Relaxed structures: WMo3S8

Biaxial strain was applied to WMo3S8 in the (010) plane. Positive strain is tensile. Indices refer to the conventional cell of the ordered crystal (Pmm2). On the hexagonal axes of the simpler crystal in which Mo and W aren't told apart, (010) is of the type {0001}. The atoms and the rest of the lattice relaxed, so that the only stress is the imposed one.

WMo3S8 (Pmm2), -2% biaxial strain in the (010) plane, relaxed in PBE+D3(BJ) (VASP):
{"group": "Pmm2", "cell": {"a": 3.086, "b": 12.168, "c": 5.347}, "sites": [["Mo", "1a", 0, 0, 0.1664], ["Mo", "1b", 0, 0.5, 0.8329], ["Mo", "1c", 0.5, 0, 0.6664], ["S", "2g", 0, 0.1304, 0.833], ["S", "2g", 0, 0.3691, 0.1665], ["S", "2h", 0.5, 0.1304, 0.3331], ["S", "2h", 0.5, 0.3691, 0.6673], ["W", "1d", 0.5, 0.5, 0.3345]]}
